Relaxed structures: HfSn2S4Se2

In HfSn2S4Se2, a fraction x of the Hf atoms was replaced by Zr. Every composition used one cell of 18 atoms with 2 of these sites, and the atoms and the lattice relaxed.

HfSn2S4Se2 (Cm), relaxed in r2SCAN+D3(BJ):
{"group": "Cm", "cell": {"a": 6.402, "b": 3.7, "c": 18.077, "beta": 90.0}, "sites": [["Hf", "2a", 0.5, 0.5, 0.6764], ["S", "2a", 0.1667, 0.5, 0.0796], ["S", "2a", 0.1667, 0.5, 0.7527], ["S", "2a", 0.3332, 0, 0.2448], ["S", "2a", 0.3333, 0, 0.9194], ["Se", "2a", 0.1666, 0.5, 0.4143], ["Se", "2a", 0.3335, 0, 0.5877], ["Sn", "2a", 0.5, 0.5, 0.3254], ["Sn", "2a", 0.5, 0.5, 0.9996]]}

HfSn2S4Se2 (Cm), relaxed in PBE+D3(BJ):
{"group": "Cm", "cell": {"a": 6.396, "b": 3.698, "c": 17.66, "beta": 90.01}, "sites": [["Hf", "2a", 0.4999, 0.5, 0.6764], ["S", "2a", 0.1666, 0.5, 0.7548], ["S", "2a", 0.1667, 0.5, 0.0831], ["S", "2a", 0.3332, 0, 0.9168], ["S", "2a", 0.3334, 0, 0.2416], ["Se", "2a", 0.1668, 0.5, 0.4176], ["Se", "2a", 0.3334, 0, 0.5844], ["Sn", "2a", 0.0001, 0, 0.3252], ["Sn", "2a", 0.5, 0.5, 0]]}

HfZrSn4S8Se4 (Cm), relaxed in PBE+D3(BJ):
{"group": "Cm", "cell": {"a": 35.803, "b": 3.703, "c": 6.404, "beta": 100.29}, "sites": [["Hf", "2a", 0.338, 0.5, 0.8385], ["S", "2a", 0.0415, 0, 0.3747], ["S", "2a", 0.0415, 0.5, 0.8747], ["S", "2a", 0.1208, 0.5, 0.2876], ["S", "2a", 0.1209, 0, 0.7875], ["S", "2a", 0.3775, 0, 0.7143], ["S", "2a", 0.3778, 0.5, 0.2079], ["S", "2a", 0.4582, 0.5, 0.6249], ["S", "2a", 0.4583, 0, 0.1249], ["Se", "2a", 0.209, 0.5, 0.0424], ["Se", "2a", 0.209, 0, 0.5421], ["Se", "2a", 0.2918, 0, 0.9575], ["Se", "2a", 0.2919, 0.5, 0.4595], ["Sn", "2a", 0.1627, 0, 0.1627], ["Sn", "2a", 0.1627, 0.5, 0.6627], ["Sn", "2a", 0.4999, 0, 0.4998], ["Sn", "2a", 0.4999, 0.5, 0.9998], ["Zr", "2a", 0.3384, 0, 0.3386]]}

ZrSn2S4Se2 (Cm), relaxed in r2SCAN+D3(BJ):
{"group": "Cm", "cell": {"a": 6.424, "b": 3.713, "c": 18.01, "beta": 90.0}, "sites": [["S", "2a", 0.1666, 0.5, 0.7539], ["S", "2a", 0.1668, 0.5, 0.0796], ["S", "2a", 0.3333, 0, 0.2449], ["S", "2a", 0.3334, 0, 0.9193], ["Se", "2a", 0.1667, 0.5, 0.4145], ["Se", "2a", 0.3334, 0, 0.5863], ["Sn", "2a", 0, 0, 0.3255], ["Sn", "2a", 0.0001, 0, 0.9995], ["Zr", "2a", 0.4998, 0.5, 0.6765]]}

ZrSn2S4Se2 (Cm), relaxed in PBE+D3(BJ):
{"group": "Cm", "cell": {"a": 6.412, "b": 3.708, "c": 17.567, "beta": 90.01}, "sites": [["S", "2a", 0.1665, 0.5, 0.7558], ["S", "2a", 0.1668, 0.5, 0.083], ["S", "2a", 0.3333, 0, 0.2418], ["S", "2a", 0.3334, 0, 0.9162], ["Se", "2a", 0.1667, 0.5, 0.4184], ["Se", "2a", 0.3334, 0, 0.5829], ["Sn", "2a", 0, 0, 0.3257], ["Sn", "2a", 0.0001, 0, 0.9997], ["Zr", "2a", 0.4998, 0.5, 0.6765]]}
